Tetragonal ScMn3Pd12 from first principles

The starting structure is a calculated one from the Alexandria database (agm005905594).

Method
The geometry is from PBEsol (GPAW, 500 eV cutoff) under symmetry constraints. Single-point runs followed with r2SCAN (VASP). Values from the machine-learned potential MACE-MPA-0 follow a separate relaxation.

Computing times, on virtual CPUs of a shared Intel Xeon server
Method | k-points | One run
PBEsol (GPAW) | 8×8×2 | 8.5 min on 8 CPUs
r2SCAN (VASP) | 8×8×2 | not given
TM (VASP) | 8×8×2 | not given
MACE-MPA-0 | n/a | under 1 s on 1 CPU
PBEsol+DMFT (w2dynamics) | 10×10×2 | not given
One run is the wall time to compute the 16-atom cell from scratch, at fixed geometry with those k-points, plus any analysis of its bands, orbitals and charges, which differs between methods. DMFT's k-points and times are for primitive cells, which can have fewer atoms, and one run covers its bands and all the iterations of its loop.

The formation energy's elemental references include antiferromagnetic fcc Mn. Bulk ScMn3Pd12 was computed with parallel spins. At its relaxed geometry under PBEsol, one antiparallel start ends about 35 meV per magnetic atom higher, and no other order was tried.

Structure
The crystal is tetragonal (P4/mmm). Its primitive cell in fractional coordinates:
a, b, c = 3.88, 3.88, 15.504 Å; α, β, γ = 90°, 90°, 90°
Sc 0 0 0
Mn 0 0 0.5
Mn 0 0 0.2533
Mn 0 0 0.7467
Pd 0.5 0.5 0
Pd 0.5 0.5 0.5
Pd 0.5 0.5 0.2529
Pd 0.5 0.5 0.7471
Pd 0 0.5 0.1295
Pd 0 0.5 0.8705
Pd 0.5 0 0.1295
Pd 0.5 0 0.8705
Pd 0 0.5 0.3768
Pd 0 0.5 0.6232
Pd 0.5 0 0.3768
Pd 0.5 0 0.6232

Stability
At 0 K, MACE-MPA-0 finds no imaginary vibration in a supercell of 64 atoms.

Properties
Formation energy (eV/atom): PBEsol gives −0.340, MACE-MPA-0 gives −0.399
Spin moment per atom (μB): PBEsol gives 0.82, r2SCAN gives 0.91
Volume per atom (Å³): PBEsol gives 14.59, MACE-MPA-0 gives 15.64
Bulk modulus (GPa): MACE-MPA-0 gives 136

It has no band gap in PBEsol, and the states at the Fermi level are mainly Pd d. Dynamical mean-field theory (PBEsol+DMFT in w2dynamics; U = 6 eV and J = 0.76 eV on Mn d; U = 5.1 eV and J = 0.7 eV on Pd d) describes the paramagnet at 600 K. Such results depend on U and J. The paramagnet is a metal whose carriers scatter off the localised d electrons of Mn, so no mass enhancement is given. It has unscreened d moments of up to 4.1 μB.